Relaxed structures from a DFT study of interstitial P in BN (F-43m)

They can include metastable forms, forms that only their symmetry keeps from distorting, and reference structures, such as a clean host or a free molecule. Many lattices were held, and may come from another functional.

A supercell with the defect (32 B, 32 N and 1 P atoms, charge +3), relaxed in r2SCAN:
65
Lattice="0 7.2267 0 -7.2267 0 0 0 0 7.2267" pbc="T T T"
B -1.812 1.845 0.039
B -0.036 3.697 0.029
B -5.382 5.415 0.039
B -1.827 5.4 0.001
B -3.53 7.191 0.029
B -0.06 7.166 0.228
N -2.688 0.903 0.911
N -4.549 2.678 0.872
N -0.89 2.719 0.913
N -6.324 4.538 0.911
N -2.724 4.503 0.901
N -4.508 6.337 0.913
N -0.94 6.286 0.948
N -6.382 0.845 1.072
B -3.613 1.796 1.807
B -5.431 3.614 1.807
B -1.821 3.618 1.811
B -3.609 5.406 1.811
B -0.002 5.401 1.84
B -1.826 7.225 1.84
B -0.036 1.836 1.89
B -5.391 7.191 1.89
N -4.509 0.903 2.732
N -0.92 0.905 2.731
N -6.324 2.718 2.732
N -2.724 2.707 2.697
N -4.519 4.503 2.697
N -0.909 4.515 2.709
N -6.322 6.307 2.731
N -2.712 6.317 2.709
B -5.382 1.845 3.608
B -1.827 1.807 3.593
B -3.609 3.618 3.6
B -0.002 3.647 3.594
B -5.419 5.4 3.593
B -1.817 5.41 3.604
B -3.58 7.225 3.594
B -0.03 7.197 3.589
N -6.342 0.885 4.506
N -2.689 0.905 4.501
N -4.508 2.719 4.53
N -0.94 2.754 4.48
N -6.322 4.537 4.501
N -2.712 4.515 4.511
N -4.472 6.287 4.48
N -0.913 6.314 4.508
B -3.53 1.836 5.384
B -0.06 2.034 5.36
B -1.826 3.646 5.419
B -5.391 3.697 5.384
B -3.58 5.401 5.419
B -0.03 5.396 5.39
B -5.193 7.167 5.36
B -1.831 7.197 5.39
B -6.684 0.543 5.963
N -4.348 0.845 6.265
N -0.914 0.885 6.305
N -2.688 2.718 6.323
N -6.382 2.879 6.265
N -4.509 4.538 6.323
N -0.92 4.537 6.325
N -6.342 6.312 6.305
N -2.689 6.307 6.325
P -5.587 1.64 7.06
B -3.613 3.614 7.216

A supercell with the defect (108 B, 108 N and 1 P atoms, charge +3), relaxed in r2SCAN:
217
Lattice="0 10.84 0 -10.84 0 0 0 0 10.84" pbc="T T T"
B -5.4 1.811 0.004
B -1.835 1.851 0.044
B -3.618 3.627 0.01
B -0.046 3.712 0.033
B -9.029 5.441 0.004
B -5.419 5.422 0.001
B -1.824 5.445 0.008
B -7.213 7.222 0.01
B -3.619 7.222 0.004
B -0.002 7.227 0.004
B -8.989 9.006 0.044
B -5.395 9.016 0.008
B -1.833 9.008 0
B -7.128 10.794 0.033
B -3.614 10.839 0.004
B -0.064 10.777 0.232
N -6.303 0.897 0.912
N -2.702 0.908 0.909
N -8.163 2.677 0.87
N -4.513 2.713 0.906
N -0.898 2.722 0.915
N -9.943 4.537 0.912
N -6.333 4.507 0.898
N -2.712 4.524 0.909
N -8.128 6.327 0.906
N -4.52 6.32 0.906
N -0.905 6.334 0.909
N -9.932 8.138 0.909
N -6.316 8.128 0.909
N -2.715 8.125 0.908
N -8.119 9.943 0.915
N -4.506 9.936 0.909
N -0.941 9.899 0.953
N -9.999 0.842 1.074
B -7.217 1.784 1.816
B -3.618 1.817 1.82
B -9.056 3.623 1.816
B -5.423 3.614 1.807
B -1.822 3.636 1.829
B -7.226 5.417 1.807
B -3.62 5.424 1.813
B -0.006 5.44 1.824
B -9.023 7.222 1.82
B -5.417 7.22 1.813
B -1.813 7.225 1.816
B -7.204 9.018 1.829
B -3.616 9.028 1.816
B -5.4 10.834 1.824
B -1.841 0.005 1.852
B -0.046 1.84 1.905
B -10.836 8.999 1.852
B -9 10.794 1.905
N -8.121 0.897 2.731
N -4.512 0.905 2.715
N -0.925 0.906 2.744
N -9.943 2.719 2.731
N -6.333 2.705 2.7
N -2.712 2.716 2.717
N -8.135 4.507 2.7
N -4.522 4.516 2.709
N -0.905 4.525 2.718
N -9.935 6.328 2.715
N -6.325 6.318 2.709
N -2.713 6.324 2.713
N -8.124 8.128 2.717
N -4.516 8.127 2.713
N -0.904 8.122 2.724
N -9.934 9.915 2.744
N -6.315 9.935 2.718
N -2.718 9.936 2.724
B -3.619 0 3.625
B -9.029 1.811 3.634
B -5.419 1.808 3.614
B -1.825 1.815 3.638
B -7.226 3.614 3.61
B -3.62 3.621 3.617
B -0.006 3.631 3.633
B -9.032 5.422 3.614
B -5.421 5.42 3.613
B -1.813 5.426 3.619
B -7.22 7.22 3.617
B -3.616 7.225 3.616
B 0 7.222 3.625
B -9.025 9.016 3.638
B -5.414 9.027 3.619
B -1.812 9.028 3.625
B -7.21 10.834 3.633
B -0.006 10.835 3.642
N -9.936 0.905 4.527
N -6.318 0.905 4.522
N -2.716 0.906 4.525
N -8.128 2.713 4.52
N -4.52 2.713 4.513
N -0.905 2.716 4.527
N -9.935 4.522 4.522
N -6.325 4.516 4.511
N -2.713 4.52 4.517
N -8.127 6.32 4.513
N -4.518 6.323 4.516
N -0.904 6.325 4.518
N -9.935 8.124 4.525
N -6.321 8.127 4.517
N -2.712 8.129 4.518
N -8.124 9.936 4.527
N -4.515 9.936 4.518
N -0.906 9.934 4.525
B -5.408 0 5.414
B -7.213 1.817 5.415
B -3.619 1.811 5.415
B -0.002 1.811 5.42
B -9.023 3.627 5.415
B -5.417 3.621 5.413
B -1.813 3.623 5.418
B -7.22 5.424 5.413
B -3.616 5.423 5.417
B 0 5.432 5.414
B -9.029 7.222 5.415
B -5.417 7.225 5.417
B -1.812 7.224 5.417
B -7.217 9.028 5.417
B -3.616 9.029 5.417
B -0.005 9.021 5.416
B -9.029 10.839 5.42
B -1.819 10.836 5.416
N -8.125 0.908 6.331
N -4.509 0.906 6.317
N -0.908 0.905 6.322
N -9.932 2.716 6.331
N -6.316 2.716 6.321
N -2.715 2.715 6.318
N -8.124 4.524 6.321
N -4.516 4.52 6.32
N -0.904 4.531 6.316
N -9.935 6.331 6.317
N -6.32 6.324 6.32
N -2.712 6.325 6.322
N -8.126 8.125 6.318
N -4.515 8.129 6.322
N -0.906 8.127 6.321
N -9.936 9.932 6.322
N -6.31 9.936 6.316
N -2.713 9.934 6.321
B -7.181 0.005 7.192
B -5.395 1.816 7.209
B -1.832 1.807 7.201
B -8.989 1.852 7.198
B -7.204 3.637 7.211
B -3.616 3.623 7.22
B -10.835 3.659 7.192
B -9.025 5.446 7.209
B -5.414 5.427 7.22
B -1.812 5.432 7.221
B -7.217 7.225 7.22
B -3.616 7.224 7.222
B -0.005 7.223 7.214
B -9.033 9.008 7.201
B -5.408 9.028 7.221
B -1.825 9.016 7.209
B -3.617 10.836 7.214
B -0.033 10.807 7.179
N -9.956 0.884 8.117
N -6.289 0.907 8.108
N -2.711 0.905 8.126
N -8.119 2.722 8.136
N -4.506 2.716 8.129
N -0.941 2.759 8.093
N -6.315 4.525 8.128
N -2.718 4.531 8.129
N -9.934 4.551 8.108
N -8.124 6.334 8.129
N -4.515 6.325 8.129
N -0.906 6.332 8.127
N -9.936 8.129 8.126
N -6.31 8.123 8.129
N -2.713 8.127 8.127
N -8.081 9.899 8.093
N -4.509 9.934 8.127
N -0.916 9.925 8.118
B -7.128 1.841 8.987
B -3.614 1.811 9.032
B -0.063 2.038 8.97
B -5.4 3.631 9.027
B -9 3.712 8.987
B -1.841 3.659 9.038
B -7.21 5.44 9.027
B -3.619 5.432 9.033
B -0.006 5.449 9.028
B -9.029 7.227 9.032
B -5.408 7.222 9.033
B -1.819 7.223 9.029
B -7.181 8.999 9.038
B -3.617 9.021 9.029
B -0.033 8.986 9
B -8.802 10.778 8.97
B -5.391 10.835 9.028
B -1.854 10.807 9
B -10.3 0.54 9.573
N -7.959 0.842 9.875
N -4.507 0.905 9.938
N -0.917 0.884 9.917
N -6.303 2.719 9.93
N -2.702 2.715 9.941
N -9.998 2.881 9.875
N -8.121 4.537 9.93
N -4.512 4.522 9.938
N -0.925 4.551 9.94
N -9.936 6.334 9.938
N -6.318 6.328 9.938
N -2.716 6.331 9.939
N -8.125 8.138 9.941
N -4.509 8.124 9.939
N -0.908 8.129 9.938
N -9.957 9.924 9.917
N -6.289 9.915 9.94
N -2.711 9.932 9.938
P -9.198 1.643 10.676
B -7.217 3.623 10.817

A supercell with the defect (32 B, 32 N and 1 P atoms, charge +3), relaxed in HSE06 with r2SCAN's correction to the forces for the k-mesh:
65
Lattice="0 7.1949 0 -7.1949 0 0 0 0 7.1949" pbc="T T T"
B -1.796 1.843 0.041
B -0.031 3.687 0.032
B -5.354 5.4 0.041
B -1.814 5.382 0.005
B -3.51 7.165 0.032
B -0.055 7.141 0.229
N -2.673 0.904 0.912
N -4.527 2.669 0.872
N -0.882 2.712 0.914
N -6.292 4.524 0.912
N -2.709 4.487 0.902
N -4.484 6.314 0.914
N -0.935 6.261 0.95
N -6.351 0.845 1.073
B -1.812 0.004 1.835
B -3.592 1.794 1.802
B -5.403 3.604 1.802
B -1.807 3.608 1.806
B -7.192 5.384 1.835
B -3.588 5.389 1.806
B -0.031 1.834 1.885
B -5.362 7.165 1.885
N -4.486 0.904 2.726
N -0.912 0.905 2.724
N -6.293 2.71 2.726
N -2.709 2.7 2.689
N -4.496 4.487 2.689
N -0.902 4.5 2.702
N -6.291 6.284 2.724
N -2.696 6.294 2.702
B -3.559 0.004 3.582
B -5.354 1.843 3.598
B -1.814 1.807 3.58
B -7.192 3.637 3.582
B -3.588 3.608 3.587
B -5.39 5.382 3.58
B -1.803 5.393 3.591
B -0.023 7.173 3.577
N -6.31 0.887 4.494
N -2.674 0.905 4.486
N -4.484 2.712 4.516
N -0.935 2.748 4.463
N -6.291 4.522 4.486
N -2.696 4.5 4.496
N -4.448 6.261 4.463
N -0.904 6.292 4.494
B -0.055 2.03 5.338
B -5.166 7.141 5.339
B -3.51 1.834 5.363
B -1.812 3.637 5.397
B -5.362 3.687 5.363
B -3.559 5.384 5.397
B -0.023 5.379 5.371
B -1.817 7.173 5.371
B -6.653 0.544 5.937
N -4.325 0.845 6.241
N -6.351 2.871 6.241
N -0.904 0.887 6.284
N -2.673 2.711 6.3
N -4.486 4.524 6.3
N -0.912 4.522 6.302
N -6.309 6.292 6.284
N -2.674 6.284 6.302
P -5.555 1.641 7.035
B -3.592 3.604 7.187

A supercell with the defect (32 B, 32 N and 1 P atoms, charge +3), relaxed in PBEsol with r2SCAN's correction to the forces for the k-mesh:
65
Lattice="0 7.2134 0 -7.2134 0 0 0 0 7.2134" pbc="T T T"
B -1.8 1.847 0.04
B -0.031 3.697 0.033
B -5.368 5.414 0.04
B -1.819 5.396 0.005
B -3.518 7.183 0.033
B -0.054 7.16 0.229
N -2.679 0.906 0.915
N -4.534 2.68 0.878
N -0.884 2.719 0.916
N -6.308 4.535 0.915
N -2.716 4.499 0.904
N -4.496 6.331 0.916
N -0.939 6.276 0.952
N -6.37 0.845 1.082
B -1.817 0.005 1.839
B -3.6 1.799 1.807
B -5.416 3.614 1.807
B -1.812 3.617 1.811
B -7.21 5.397 1.839
B -3.597 5.403 1.811
B -0.031 1.84 1.89
B -5.375 7.183 1.89
N -4.497 0.906 2.733
N -0.915 0.907 2.731
N -6.308 2.718 2.733
N -2.716 2.707 2.696
N -4.508 4.499 2.696
N -0.905 4.511 2.709
N -6.307 6.299 2.731
N -2.704 6.31 2.709
B -3.569 0.005 3.591
B -5.368 1.847 3.607
B -1.819 1.811 3.589
B -7.21 3.646 3.591
B -3.597 3.618 3.596
B -5.403 5.396 3.589
B -1.808 5.407 3.6
B -0.024 7.191 3.584
N -6.326 0.889 4.5
N -2.681 0.907 4.497
N -4.495 2.719 4.528
N -0.938 2.754 4.474
N -6.307 4.534 4.497
N -2.703 4.511 4.507
N -4.461 6.277 4.474
N -0.907 6.308 4.505
B -3.518 1.841 5.376
B -0.053 2.035 5.353
B -1.817 3.646 5.411
B -5.374 3.697 5.376
B -3.569 5.398 5.411
B -0.024 5.391 5.384
B -5.179 7.162 5.353
B -1.824 7.191 5.384
B -6.674 0.541 5.949
N -4.33 0.846 6.256
N -0.912 0.888 6.3
N -2.679 2.718 6.317
N -6.369 2.885 6.256
N -4.497 4.536 6.317
N -0.915 4.533 6.318
N -6.327 6.303 6.3
N -2.681 6.299 6.318
P -5.568 1.647 7.056
B -3.6 3.614 7.205
